Relaxed structures: WRh2Co

In WRh2Co, one Co atom in 8 was replaced by Al, Ni or Cu. All runs used one cell of 32 atoms, in which the atoms and the lattice relaxed.

WRh2Co (Amm2), spin-polarized, relaxed in PBEsol:
{"group": "Amm2", "cell": {"a": 4.236, "b": 5.365, "c": 9.212}, "sites": [["Co", "4d", 0, 0.247, 0.7497], ["Rh", "2a", 0, 0, 0.5002], ["Rh", "2b", 0.5, 0, 0.1689], ["Rh", "4e", 0.5, 0.2498, 0.4124], ["W", "2a", 0, 0, 0.9997], ["W", "2b", 0.5, 0, 0.6712]]}

Al substituting for Co in WRh2Co (Amm2), 1 in 8, spin-polarized, relaxed in PBEsol:
32
Lattice="-4.2523 5.3717 0.0179 4.2523 5.3717 0.0179 0 -0.0306 -9.2455" pbc="T T T"
W 0 0.038 -9.179
Rh 0 2.664 -9.236
Rh 0 8.025 -9.165
W -2.118 2.669 -7.652
W 2.118 2.669 -7.652
Rh -2.115 5.353 -7.669
Rh 2.115 5.353 -7.669
Co 0 1.318 -6.947
Co 0 3.989 -6.922
Co 0 6.705 -6.897
Co 0 9.372 -6.9
Rh -2.125 4.003 -5.424
Rh 2.125 4.003 -5.424
Rh -2.146 6.678 -5.412
Rh 2.146 6.678 -5.412
W 0 7.999 -4.709
W 0 2.654 -4.626
Rh 0 5.343 -4.622
Rh 0 10.681 -4.542
Rh -2.103 2.687 -3.079
Rh 2.103 2.687 -3.079
W -2.051 5.409 -3.03
W 2.051 5.409 -3.03
Co 0 1.29 -2.261
Co 0 4.056 -2.305
Co 0 6.661 -2.309
Al 0 9.25 -2.233
Rh -2.124 4.07 -0.802
Rh 2.124 4.07 -0.802
Rh -2.12 6.74 -0.795
Rh 2.12 6.74 -0.795
W 0 5.386 0.009

Ni substituting for Co in WRh2Co (Amm2), 1 in 8, spin-polarized, relaxed in PBEsol:
32
Lattice="-4.2378 5.3649 0.0037 4.2378 5.3649 0.0037 0 -0.0063 -9.2167" pbc="T T T"
W 0 -0.002 -9.207
Rh 0 2.671 -9.21
Rh 0 8.04 -9.201
Rh -2.117 5.36 -7.657
Rh 2.117 5.36 -7.657
W -2.118 2.678 -7.637
W 2.118 2.678 -7.637
Co 0 1.348 -6.915
Co 0 4 -6.912
Co 0 6.721 -6.911
Co 0 9.368 -6.909
Rh -2.121 4.02 -5.413
Rh 2.121 4.02 -5.413
Rh -2.12 6.7 -5.411
Rh 2.12 6.7 -5.411
W 0 2.676 -4.608
Rh 0 5.36 -4.606
W 0 8.036 -4.617
Rh 0 10.722 -4.595
Rh -2.112 2.681 -3.054
Rh 2.112 2.681 -3.054
W -2.101 5.369 -3.028
W 2.101 5.369 -3.028
Co 0 1.327 -2.297
Co 0 4.043 -2.307
Co 0 6.681 -2.305
Ni 0 9.402 -2.304
Rh -2.116 4.027 -0.805
Rh 2.116 4.027 -0.805
Rh -2.116 6.709 -0.805
Rh 2.116 6.709 -0.805
W 0 5.362 0.002

Cu substituting for Co in WRh2Co (Amm2), 1 in 8, spin-polarized, relaxed in PBEsol:
32
Lattice="-4.2433 5.3666 0.0085 4.2433 5.3666 0.0085 0 -0.0146 -9.2243" pbc="T T T"
W 0 0.003 -9.197
Rh 0 2.658 -9.213
Rh 0 8.031 -9.185
Rh -2.118 5.357 -7.659
Rh 2.118 5.357 -7.659
W -2.118 2.676 -7.641
W 2.118 2.676 -7.641
Co 0 1.335 -6.924
Co 0 3.993 -6.913
Co 0 6.718 -6.905
Co 0 9.367 -6.903
Rh -2.125 4.014 -5.414
Rh 2.125 4.014 -5.414
Rh -2.127 6.693 -5.41
Rh 2.127 6.693 -5.41
W 0 2.665 -4.61
Rh 0 5.354 -4.611
W 0 8.021 -4.637
Rh 0 10.714 -4.586
Rh -2.099 2.683 -3.062
Rh 2.099 2.683 -3.062
W -2.081 5.381 -3.028
W 2.081 5.381 -3.028
Co 0 1.322 -2.278
Co 0 4.05 -2.307
Co 0 6.672 -2.306
Cu 0 9.37 -2.293
Rh -2.111 4.041 -0.802
Rh 2.111 4.041 -0.802
Rh -2.113 6.717 -0.803
Rh 2.113 6.717 -0.803
W 0 5.363 0.007
